Relaxed structures: In5P4As

Shear strain was applied to In5P4As between [0001] and [1-100]. The strain is the decrease of the right angle between them, in hundredths of a radian. Indices refer to the conventional cell of the ordered crystal (R3m). On the cubic axes of the simpler crystal in which P and As aren't told apart, [0001] is of the type <111> and [1-100] is of the type <211>. Only the atoms relaxed in the strained cells.

In5P4As (R3m), +2.25% shear strain between [0001] and [1-100], relaxed in r2SCAN (VASP):
{"group": "Cm", "cell": {"a": 7.278, "b": 4.206, "c": 17.281, "beta": 96.8}, "sites": [["As", "2a", 0.4486, 0.5, 0.8507], ["In", "2a", 0.0031, 0, 0.0043], ["In", "2a", 0.0987, 0.5, 0.7955], ["In", "2a", 0.1996, 0, 0.5979], ["In", "2a", 0.3007, 0.5, 0.4], ["In", "2a", 0.4018, 0, 0.2022], ["P", "2a", 0.0477, 0.5, 0.6466], ["P", "2a", 0.1488, 0, 0.4488], ["P", "2a", 0.2499, 0.5, 0.2509], ["P", "2a", 0.3511, 0, 0.053]]}

In5P4As (R3m), +2.25% shear strain between [0001] and [1-100], relaxed in PBEsol (VASP):
{"group": "Cm", "cell": {"a": 7.25, "b": 4.184, "c": 17.211, "beta": 96.77}, "sites": [["As", "2a", 0.0517, 0, 0.1492], ["In", "2a", 0.0979, 0.5, 0.7977], ["In", "2a", 0.1989, 0, 0.6], ["In", "2a", 0.3002, 0.5, 0.4022], ["In", "2a", 0.4015, 0, 0.2048], ["In", "2a", 0.4969, 0.5, 0.9954], ["P", "2a", 0.1491, 0.5, 0.9468], ["P", "2a", 0.2501, 0, 0.749], ["P", "2a", 0.3511, 0.5, 0.5513], ["P", "2a", 0.4525, 0, 0.3535]]}

In5P4As (R3m), +2.25% shear strain between [0001] and [1-100], relaxed in LAK (VASP):
{"group": "Cm", "cell": {"a": 7.389, "b": 4.26, "c": 17.502, "beta": 96.89}, "sites": [["As", "2a", 0.051, 0, 0.1493], ["In", "2a", 0.0981, 0.5, 0.7977], ["In", "2a", 0.2008, 0, 0.6002], ["In", "2a", 0.3017, 0.5, 0.4024], ["In", "2a", 0.4009, 0, 0.2044], ["In", "2a", 0.4945, 0.5, 0.9954], ["P", "2a", 0.1467, 0.5, 0.9467], ["P", "2a", 0.2502, 0, 0.7491], ["P", "2a", 0.3527, 0.5, 0.5514], ["P", "2a", 0.4535, 0, 0.3534]]}

In5P4As (R3m), +4.5% shear strain between [0001] and [1-100], relaxed in r2SCAN (VASP):
{"group": "Cm", "cell": {"a": 7.279, "b": 4.206, "c": 17.23, "beta": 95.53}, "sites": [["As", "2a", 0.4468, 0.5, 0.8508], ["In", "2a", 0.0048, 0, 0.0043], ["In", "2a", 0.0988, 0.5, 0.7955], ["In", "2a", 0.2, 0, 0.5979], ["In", "2a", 0.3015, 0.5, 0.4], ["In", "2a", 0.403, 0, 0.2021], ["P", "2a", 0.0465, 0.5, 0.6467], ["P", "2a", 0.1479, 0, 0.4488], ["P", "2a", 0.2494, 0.5, 0.2509], ["P", "2a", 0.3512, 0, 0.053]]}

In5P4As (R3m), +4.5% shear strain between [0001] and [1-100], relaxed in PBEsol (VASP):
{"group": "Cm", "cell": {"a": 7.251, "b": 4.184, "c": 17.16, "beta": 95.5}, "sites": [["As", "2a", 0.0536, 0, 0.1491], ["In", "2a", 0.0967, 0.5, 0.7978], ["In", "2a", 0.198, 0, 0.6], ["In", "2a", 0.2998, 0.5, 0.4023], ["In", "2a", 0.4014, 0, 0.2048], ["In", "2a", 0.4952, 0.5, 0.9955], ["P", "2a", 0.1491, 0.5, 0.9468], ["P", "2a", 0.2506, 0, 0.749], ["P", "2a", 0.3519, 0.5, 0.5513], ["P", "2a", 0.4537, 0, 0.3535]]}

In5P4As (R3m), +4.5% shear strain between [0001] and [1-100], relaxed in LAK (VASP):
{"group": "Cm", "cell": {"a": 7.391, "b": 4.26, "c": 17.45, "beta": 95.62}, "sites": [["As", "2a", 0.0533, 0, 0.1494], ["In", "2a", 0.0967, 0.5, 0.7978], ["In", "2a", 0.1976, 0, 0.6], ["In", "2a", 0.3022, 0.5, 0.4024], ["In", "2a", 0.4018, 0, 0.2048], ["In", "2a", 0.4941, 0.5, 0.9955], ["P", "2a", 0.1476, 0.5, 0.9467], ["P", "2a", 0.25, 0, 0.7489], ["P", "2a", 0.3513, 0.5, 0.5513], ["P", "2a", 0.4554, 0, 0.3535]]}

In5P4As (R3m), +6.75% shear strain between [0001] and [1-100], relaxed in r2SCAN (VASP):
{"group": "Cm", "cell": {"a": 7.281, "b": 4.206, "c": 17.181, "beta": 94.26}, "sites": [["As", "2a", 0.4451, 0.5, 0.8509], ["In", "2a", 0.0066, 0, 0.0043], ["In", "2a", 0.0989, 0.5, 0.7955], ["In", "2a", 0.2004, 0, 0.5978], ["In", "2a", 0.3023, 0.5, 0.4], ["In", "2a", 0.4042, 0, 0.2021], ["P", "2a", 0.0452, 0.5, 0.6467], ["P", "2a", 0.1471, 0, 0.4488], ["P", "2a", 0.249, 0.5, 0.251], ["P", "2a", 0.3514, 0, 0.0531]]}

In5P4As (R3m), +6.75% shear strain between [0001] and [1-100], relaxed in PBEsol (VASP):
{"group": "Cm", "cell": {"a": 7.253, "b": 4.184, "c": 17.112, "beta": 94.23}, "sites": [["As", "2a", 0.0555, 0, 0.149], ["In", "2a", 0.0954, 0.5, 0.7978], ["In", "2a", 0.1973, 0, 0.6], ["In", "2a", 0.2996, 0.5, 0.4023], ["In", "2a", 0.4015, 0, 0.2048], ["In", "2a", 0.4929, 0.5, 0.9955], ["P", "2a", 0.1485, 0.5, 0.9468], ["P", "2a", 0.251, 0, 0.749], ["P", "2a", 0.353, 0.5, 0.5513], ["P", "2a", 0.4552, 0, 0.3535]]}

In5P4As (R3m), +6.75% shear strain between [0001] and [1-100], relaxed in LAK (VASP):
{"group": "Cm", "cell": {"a": 7.393, "b": 4.26, "c": 17.4, "beta": 94.35}, "sites": [["As", "2a", 0.055, 0, 0.1491], ["In", "2a", 0.0964, 0.5, 0.7977], ["In", "2a", 0.1973, 0, 0.6001], ["In", "2a", 0.3032, 0.5, 0.4025], ["In", "2a", 0.4021, 0, 0.2048], ["In", "2a", 0.4898, 0.5, 0.9953], ["P", "2a", 0.1451, 0.5, 0.9466], ["P", "2a", 0.2511, 0, 0.7489], ["P", "2a", 0.3524, 0.5, 0.5514], ["P", "2a", 0.4575, 0, 0.3535]]}
